Monoclinic YV3ZnO8 from first principles

The starting structure is that of ScMo3ZnO8 (P63mc), with Mo replaced by V, and Sc replaced by Y.

Method
VASP relaxed the atoms and the lattice in PBE+U, with PBE PAW potentials (O, V_pv, Zn, Y_sv), a 520 eV cutoff, Gaussian smearing of 0.05 eV, U = 3.25 eV on V d and 5×5×2 k-points along the computed cell's own vectors. r2SCAN was run once at that geometry, with no U, from the same starting spins. The spins are collinear and spin–orbit coupling is left out, so no moment has an orbital part. An atom's moment is the part within a sphere round it, so the atoms' moments needn't add up to the cell's. In a test, such moments on V to Ni lay typically 0.2 to 0.4 μB from measured ordered moments. In a test, a search of spin orders like the one below ended with antiparallel spins for three in four known antiferromagnets, and with parallel ones for seven in eight ferromagnets.

Computing times, on virtual CPUs of a shared server
Method | k-points | Work | Runs | Total CPU time
PBE+U (VASP) | 5×5×2 | 1 cell of 26 atoms, relaxed | 20 | 28 h
r2SCAN (VASP) | 5×5×2 | 1 cell of 26 atoms, fixed geometry | 1 | 3.6 h
A total includes any relaxation, mostly from another method's geometry, and further runs for band edges, spin states, other properties or references, whose cells and meshes can differ.

The PBE+U formation energy is against the pure elements, each relaxed by the same method but with no U on V. It includes the fitted corrections of Wang et al. (2021) that the Materials Project uses: −0.687 eV for each O and −1.700 eV for each V. In a test on known compounds, such values lay typically 0.05 eV per atom from measured enthalpies, and over 0.18 in one case of ten. It doesn't show whether the crystal is stable against other compounds.

Results
Property | Method and value
Net spin moment of the 26-atom cell | PBE+U gives 8.00 μB, r2SCAN gives 8.00 μB
Formation energy | PBE+U gives −2.694 eV/atom
Volume | PBE+U gives 12.15 Å³ per atom

In PBE+U the state given has parallel spins, and a gap at the computed k-points. Its spins started with sizes of 3 μB on V. The crystal was first relaxed from a start with parallel spins, and two other patterns of signs were then tried at that geometry. The first state was taken further. The nearest other had antiparallel spins that cancel, and lay 1 meV per atom of V above it. So small a difference leaves the true order open. While the symmetry was kept, the lowest of these states had partly filled d levels and no gap. So it was relaxed again with no symmetry, which lets the d orbitals fill otherwise. That lowered it by 39 meV per atom, and gave the structure and values here. The orders weren't compared again. Any distortions of under 0.02 Å were then averaged out. The crystal started in the space group P63mc and ended in Cc. That change may belong to this one state at 0 K, and need not be seen in a sample.

Structure
The crystal is monoclinic, Cc (No. 9), with a = 6.010 Å, b = 10.469 Å, c = 10.039 Å, β = 90.5°. These and the sites are of the conventional cell, and the computed one has 26 atoms.

Element | Site | Position | Spin moment in PBE+U (μB) | Spin moment in r2SCAN (μB)
O | 4a | 0.2402, 0.0808, 0.1539 | −0.02 | −0.02
O | 4a | 0.0133, 0.1555, 0.6505 | −0.05 | −0.05
O | 4a | 0.2711, 0.5867, 0.1500 | −0.05 | −0.06
O | 4a | 0.2238, 0.2551, 0.3618 | −0.02 | −0.02
O | 4a | 0.4942, 0.0150, 0.8636 | −0.02 | −0.02
O | 4a | 0.0128, 0.0051, 0.3519 | 0.01 | 0.02
O | 4a | 0.4934, 0.1674, 0.6377 | 0.01 | 0.02
O | 4a | 0.2690, 0.2433, 0.8641 | 0.00 | 0.00
V | 4a | 0.2532, 0.4191, 0.2499 | 1.85 | 1.69
V | 4a | 0.4970, 0.6613, 0.2465 | 1.05 | 1.09
V | 4a | 0.2392, 0.0805, 0.7463 | 1.06 | 1.10
Zn | 4a | 0.4971, 0.1662, 0.4307 | 0.01 | 0.01
Y | 4a | 0.4946, 0.1684, 0.0275 | 0.01 | 0.01